Relaxed structures: AgBr

In AgBr, a fraction x of the Ag atoms was replaced by Cu. Every composition used one cell of 8 atoms with 4 of these sites, and the atoms and the lattice relaxed.

CuAgBr2 (P-4m2), relaxed in PBE (VASP):
{"group": "P-4m2", "cell": {"a": 4.175, "c": 6.219}, "sites": [["Ag", "1c", 0.5, 0.5, 0.5], ["Br", "2g", 0, 0.5, 0.2178], ["Cu", "1a", 0, 0, 0]]}
